Relaxed structures: Ag5Cu2

In Ag5Cu2, one Ag atom in 20 (site 1 of 3) was replaced by Zn, Pd or In. All runs used one cell of 28 atoms, in which the atoms and the lattice relaxed.

Ag5Cu2 (R-3m), relaxed in GAM (VASP):
{"group": "R-3m", "cell": {"a": 2.934, "c": 49.188}, "sites": [["Ag", "3a", 0, 0, 0], ["Ag", "6c", 0, 0, 0.283], ["Ag", "6c", 0, 0, 0.434], ["Cu", "6c", 0, 0, 0.1464]]}

Ag5Cu2 (R-3m), relaxed in r2SCAN+D3(BJ) (our DFT code):
{"group": "R-3m", "cell": {"a": 2.82, "c": 46.843}, "sites": [["Ag", "3a", 0, 0, 0], ["Ag", "6c", 0, 0, 0.2825], ["Ag", "6c", 0, 0, 0.4351], ["Cu", "6c", 0, 0, 0.147]]}

Zn substituting for Ag (site 1 of 3) in Ag5Cu2 (R-3m), 1 in 20, relaxed in r2SCAN (our DFT code):
{"group": "R-3m", "cell": {"a": 5.659, "c": 47.337}, "sites": [["Ag", "6c", 0, 0, 0.2823], ["Ag", "6c", 0, 0, 0.4345], ["Ag", "9e", 0, 0.5, 0], ["Ag", "18h", 0.0007, 0.5003, 0.565], ["Ag", "18h", 0.0018, 0.5009, 0.7167], ["Cu", "6c", 0, 0, 0.1473], ["Cu", "18h", 0.002, 0.501, 0.1469], ["Zn", "3a", 0, 0, 0]]}

Zn substituting for Ag (site 1 of 3) in Ag5Cu2 (R-3m), 1 in 20, relaxed in PBEsol (our DFT code):
{"group": "R-3m", "cell": {"a": 5.603, "c": 46.884}, "sites": [["Ag", "6c", 0, 0, 0.2825], ["Ag", "6c", 0, 0, 0.4342], ["Ag", "9e", 0, 0.5, 0], ["Ag", "18h", 0.0006, 0.5003, 0.5654], ["Ag", "18h", 0.0016, 0.5008, 0.7166], ["Cu", "6c", 0, 0, 0.147], ["Cu", "18h", 0.0015, 0.5007, 0.1467], ["Zn", "3a", 0, 0, 0]]}

Zn substituting for Ag (site 1 of 3) in Ag5Cu2 (R-3m), 1 in 20, relaxed in GAM (VASP):
{"group": "R-3m", "cell": {"a": 5.843, "c": 49.146}, "sites": [["Ag", "6c", 0, 0, 0.2829], ["Ag", "6c", 0, 0, 0.4335], ["Ag", "9e", 0, 0.5, 0], ["Ag", "18h", 0.0005, 0.5003, 0.5662], ["Ag", "18h", 0.0014, 0.5007, 0.7163], ["Cu", "6c", 0, 0, 0.1464], ["Cu", "18h", 0.0008, 0.5004, 0.1463], ["Zn", "3a", 0, 0, 0]]}

Zn substituting for Ag (site 1 of 3) in Ag5Cu2 (R-3m), 1 in 20, relaxed in r2SCAN+D3(BJ) (our DFT code):
{"group": "R-3m", "cell": {"a": 5.613, "c": 46.962}, "sites": [["Ag", "6c", 0, 0, 0.2823], ["Ag", "6c", 0, 0, 0.4344], ["Ag", "9e", 0, 0.5, 0], ["Ag", "18h", 0.0007, 0.5003, 0.5651], ["Ag", "18h", 0.0018, 0.5009, 0.7166], ["Cu", "6c", 0, 0, 0.1472], ["Cu", "18h", 0.0018, 0.5009, 0.1469], ["Zn", "3a", 0, 0, 0]]}

Pd substituting for Ag (site 1 of 3) in Ag5Cu2 (R-3m), 1 in 20, relaxed in r2SCAN (our DFT code):
{"group": "R-3m", "cell": {"a": 5.668, "c": 47.221}, "sites": [["Ag", "6c", 0, 0, 0.2824], ["Ag", "6c", 0, 0, 0.4346], ["Ag", "9e", 0, 0.5, 0], ["Ag", "18h", 0.0003, 0.5001, 0.5649], ["Ag", "18h", 0.0015, 0.5007, 0.717], ["Cu", "6c", 0, 0, 0.1472], ["Cu", "18h", 0.0019, 0.501, 0.1469], ["Pd", "3a", 0, 0, 0]]}

Pd substituting for Ag (site 1 of 3) in Ag5Cu2 (R-3m), 1 in 20, relaxed in PBEsol (our DFT code):
{"group": "R-3m", "cell": {"a": 5.611, "c": 46.75}, "sites": [["Ag", "6c", 0, 0, 0.2826], ["Ag", "6c", 0, 0, 0.4342], ["Ag", "9e", 0, 0.5, 0], ["Ag", "18h", 0.0002, 0.5001, 0.5653], ["Ag", "18h", 0.0013, 0.5007, 0.7169], ["Cu", "6c", 0, 0, 0.1469], ["Cu", "18h", 0.0015, 0.5007, 0.1467], ["Pd", "3a", 0, 0, 0]]}

Pd substituting for Ag (site 1 of 3) in Ag5Cu2 (R-3m), 1 in 20, relaxed in GAM (VASP):
{"group": "R-3m", "cell": {"a": 5.847, "c": 49.144}, "sites": [["Ag", "6c", 0, 0, 0.2831], ["Ag", "6c", 0, 0, 0.4336], ["Ag", "9e", 0, 0.5, 0], ["Ag", "18h", 0.0002, 0.5001, 0.5661], ["Ag", "18h", 0.0014, 0.5007, 0.7165], ["Cu", "6c", 0, 0, 0.1464], ["Cu", "18h", 0.0008, 0.5004, 0.1463], ["Pd", "3a", 0, 0, 0]]}

Pd substituting for Ag (site 1 of 3) in Ag5Cu2 (R-3m), 1 in 20, relaxed in r2SCAN+D3(BJ) (our DFT code):
{"group": "R-3m", "cell": {"a": 5.623, "c": 46.835}, "sites": [["Ag", "6c", 0, 0, 0.2824], ["Ag", "6c", 0, 0, 0.4345], ["Ag", "9e", 0, 0.5, 0], ["Ag", "18h", 0.0002, 0.5001, 0.565], ["Ag", "18h", 0.0013, 0.5007, 0.717], ["Cu", "6c", 0, 0, 0.1471], ["Cu", "18h", 0.0016, 0.5008, 0.1469], ["Pd", "3a", 0, 0, 0]]}

In substituting for Ag (site 1 of 3) in Ag5Cu2 (R-3m), 1 in 20, relaxed in r2SCAN (our DFT code):
{"group": "R-3m", "cell": {"a": 5.688, "c": 47.668}, "sites": [["Ag", "6c", 0, 0, 0.2818], ["Ag", "6c", 0, 0, 0.4358], ["Ag", "9e", 0, 0.5, 0], ["Ag", "18h", 0.0001, 0.5, 0.4356], ["Ag", "18h", 0.0015, 0.5007, 0.2815], ["Cu", "6c", 0, 0, 0.1471], ["Cu", "18h", 0.0012, 0.5006, 0.8527], ["In", "3a", 0, 0, 0]]}

In substituting for Ag (site 1 of 3) in Ag5Cu2 (R-3m), 1 in 20, relaxed in PBEsol (our DFT code):
{"group": "R-3m", "cell": {"a": 5.632, "c": 47.171}, "sites": [["Ag", "6c", 0, 0, 0.2821], ["Ag", "6c", 0, 0, 0.4354], ["Ag", "9e", 0, 0.5, 0], ["Ag", "18h", 0.0001, 0.5001, 0.4352], ["Ag", "18h", 0.0014, 0.5007, 0.2818], ["Cu", "6c", 0, 0, 0.1469], ["Cu", "18h", 0.0012, 0.5006, 0.853], ["In", "3a", 0, 0, 0]]}

In substituting for Ag (site 1 of 3) in Ag5Cu2 (R-3m), 1 in 20, relaxed in GAM (VASP):
{"group": "R-3m", "cell": {"a": 5.869, "c": 49.507}, "sites": [["Ag", "6c", 0, 0, 0.2828], ["Ag", "6c", 0, 0, 0.4344], ["Ag", "9e", 0, 0.5, 0], ["Ag", "18h", 0.0001, 0.5001, 0.4343], ["Ag", "18h", 0.0011, 0.5005, 0.2824], ["Cu", "6c", 0, 0, 0.1464], ["Cu", "18h", 0.0006, 0.5003, 0.8535], ["In", "3a", 0, 0, 0]]}

In substituting for Ag (site 1 of 3) in Ag5Cu2 (R-3m), 1 in 20, relaxed in r2SCAN+D3(BJ) (our DFT code):
{"group": "R-3m", "cell": {"a": 5.643, "c": 47.257}, "sites": [["Ag", "6c", 0, 0, 0.2819], ["Ag", "6c", 0, 0, 0.4357], ["Ag", "9e", 0, 0.5, 0], ["Ag", "18h", 0.0001, 0.5, 0.4355], ["Ag", "18h", 0.0014, 0.5007, 0.2816], ["Cu", "6c", 0, 0, 0.1471], ["Cu", "18h", 0.0009, 0.5005, 0.8528], ["In", "3a", 0, 0, 0]]}
